CaPd4In2 (I4/mcm)

The starting structure is a calculated one, made by putting other elements into a structure from the Materials Project or the Crystallography Open Database and relaxing it with the learned potential PET-OMat.

How was it computed?
Our DFT code relaxed the cell in r2SCAN, with our DFT code's soft PAW datasets, plane waves to 500 eV, Gaussian smearing of 0.1 eV. That geometry also served for the hybrid HSE06 (our DFT code). A copy was also relaxed with PBEsol (our DFT code) and the machine-learned potential PET-OMat-S.

Computing times, on virtual CPUs of a shared AMD EPYC server
Method | k-points | One run
r2SCAN (our DFT code) | 5×5×5 | 78 s on 1 CPU
r2SCAN (VASP) | 5×5×5 | not given
PBEsol (our DFT code) | 5×5×5 | 41 s on 1 CPU
r2SCAN (our DFT code, second run) | 5×5×5 | 54 s on 1 CPU
HSE06 (our DFT code) | 5×5×5 | 75 s on 8 CPUs
HISS (our DFT code) | 5×5×5 | 76 s on 8 CPUs
PET-OMat-S | n/a | under 1 s on 1 CPU
One run is the wall time to compute the 14-atom cell from scratch, at fixed geometry with those k-points, plus any analysis of its bands, orbitals and charges, which differs between methods.

HSE06 tends to make a metal's bands too wide and its moments too large, so a GGA is often nearer to measurement. The density of states is a broadened average over interpolated bands, and can be 20% or more from the value at the Fermi level itself.

Where are the atoms?
data_CaPd4In2
_symmetry_space_group_name_H-M 'I4/mcm'
_symmetry_Int_Tables_number 140
_cell_length_a 7.999
_cell_length_b 7.999
_cell_length_c 8.603
_cell_angle_alpha 90
_cell_angle_beta 90
_cell_angle_gamma 90
loop_
_atom_site_label
_atom_site_fract_x
_atom_site_fract_y
_atom_site_fract_z
Ca1 0 0 0.25
Pd1 0.1462 0.3538 0.1645
In1 0.348 0.152 0

What is known of its stability?
At 0 K, PBEsol finds almost no stiffness against one strain.

What does the calculation predict?
Method | Formation energy (eV/atom) | Volume per atom (Å³) | Density of states within 0.4 eV of E_F (states/eV per atom) | Highest phonon at Γ (cm⁻¹)
r2SCAN | −0.660 | 19.66 | 0.41 | n/a
HSE06 | n/a | n/a | 0.35 | n/a
PBEsol | −0.599 | 19.27 | 0.44 | 222
PET-OMat-S | −0.607 | 20.27 | n/a | 202

It has no band gap in r2SCAN. It has none in HSE06 or HISS either.